NbSi5C5Sn (Pm)

This crystal was built from GeSi5C5Sn (Pm; itself made from SiC by substitution) by replacing Ge by Nb.

We optimised the atoms and lattice with plane-wave PBEsol in VASP, keeping the symmetry. For comparison we relaxed it with the machine-learned potential SevenNet-l3i5.

Computing times, on virtual CPUs of a shared server
Method | k-points | One run
PBEsol (VASP) | 5×10×4 | 3.4 min on 4 CPUs
SevenNet-l3i5 | n/a | 1.8 s on 1 CPU
One run is the wall time to compute the 12-atom cell from scratch, at fixed geometry with those k-points, plus any analysis of its bands, orbitals and charges, which differs between methods.

An atom moved by 1.3 Å as the cell relaxed, so its bonds may not be those that it was built with. The cell's proportions changed by 29% as it relaxed. The density of states is a broadened average over interpolated bands, and can be 20% or more from the value at the Fermi level itself. The formation energy's elemental references include diamond-cubic C.

Property | PBEsol | SevenNet-l3i5
Formation energy (eV/atom) | 0.115 | 0.116
Volume per atom (Å³) | 13.56 | 13.37
Bulk modulus (GPa) | n/a | 112
Density of states within 0.4 eV of E_F (states/eV per atom) | 0.19 | n/a

It has no band gap in PBEsol.

At 0 K, SevenNet-l3i5 finds it unstable, with imaginary vibration in a supercell of 48 atoms (down to 145i cm⁻¹). In PBEsol it is unstable against its elements.

Monoclinic, Pm (No. 6), with a = 5.342 Å, b = 3.085 Å, c = 9.891 Å, β = 93.8°
C 1a (0.139, 0, 0.883), 1a (0.661, 0, 0.382), 1b (0.856, 1/2, 0.641), 1a (0.355, 0, 0.627), 1b (0.156, 1/2, 0.377)
Si 1a (0.037, 0, 0.698), 1b (0.831, 1/2, 0.447), 1a (0.335, 0, 0.438), 1b (0.523, 1/2, 0.701), 1b (0.110, 1/2, 0.188)
Nb 1b (0.329, 1/2, 0.960)
Sn 1a (0.669, 0, 0.159)